Relaxed structures: GaBP2

Films of GaBP2 with (11-20) faces were cut to different thicknesses. Each has the bulk's composition, and bare surfaces. The in-plane lattice was held at the bulk's, and all atoms relaxed.

GaBP2 (P3m1), relaxed in PBE:
{"group": "P3m1", "cell": {"a": 3.526, "c": 5.96}, "sites": [["B", "1a", 0, 0, 0.5044], ["Ga", "1c", "2/3", "1/3", 0.0051], ["P", "1a", 0, 0, 0.8374], ["P", "1c", "2/3", "1/3", 0.4011]]}

The (11-20) surface of GaBP2 (P3m1), 3.5 Å film, relaxed in PBE:
8
Lattice="5.9601 0 0 0 6.1068 0 0 0 14.7629" pbc="T T F"
P 1.098 3.173 6.156
P 3.633 4.973 6.764
B 2.79 3.281 7.034
Ga 5.901 4.858 7.188
Ga 5.901 1.804 7.575
B 2.79 0.228 7.729
P 3.633 1.919 7.998
P 1.098 0.12 8.607

The (11-20) surface of GaBP2 (P3m1), 5.3 Å film, relaxed in PBE:
12
Lattice="5.9601 0 0 0 6.1068 0 0 0 16.5257" pbc="T T F"
P 1.107 2.932 6.219
P 3.524 5.112 6.527
Ga 5.846 4.836 6.67
B 2.804 3.345 6.967
P 1.027 0.013 8.263
P 3.615 2.039 8.263
Ga 0.087 2.151 8.263
B 3.015 6.096 8.263
B 2.804 3.345 9.559
Ga 5.846 4.836 9.856
P 3.524 5.112 9.999
P 1.107 2.932 10.307

The (11-20) surface of GaBP2 (P3m1), 7.1 Å film, relaxed in PBE:
16
Lattice="5.9601 0 0 0 6.1068 0 0 0 18.2886" pbc="T T F"
P 1.109 2.959 6.108
P 3.555 5.069 6.697
Ga 5.868 4.797 6.765
B 2.764 3.308 6.987
Ga 0.026 2.111 8.051
P 0.992 0.02 8.294
B 2.986 0.04 8.328
P 3.584 2.052 8.26
P 0.992 3.074 9.994
B 2.986 3.093 9.961
P 3.584 5.105 10.029
Ga 0.026 5.164 10.237
B 2.764 0.254 11.301
Ga 5.868 1.744 11.523
P 3.555 2.016 11.591
P 1.109 6.013 12.18

The (11-20) surface of GaBP2 (P3m1), 8.8 Å film, relaxed in PBE:
20
Lattice="5.9601 0 0 0 6.1068 0 0 0 20.0514" pbc="T T F"
P 1.121 2.922 6.138
Ga 5.867 4.78 6.691
P 3.552 5.063 6.694
B 2.758 3.31 7.033
Ga 0.022 2.108 8.092
P 1.001 0.023 8.181
B 2.983 0.021 8.345
P 3.578 2.046 8.327
P 0.961 3.051 10.026
B 2.968 3.106 10.026
P 3.558 5.146 10.026
Ga 5.938 5.148 10.026
B 2.983 0.021 11.707
P 3.578 2.046 11.725
P 1.001 0.023 11.871
Ga 0.022 2.108 11.96
B 2.758 3.31 13.018
Ga 5.867 4.78 13.361
P 3.552 5.063 13.358
P 1.121 2.922 13.913
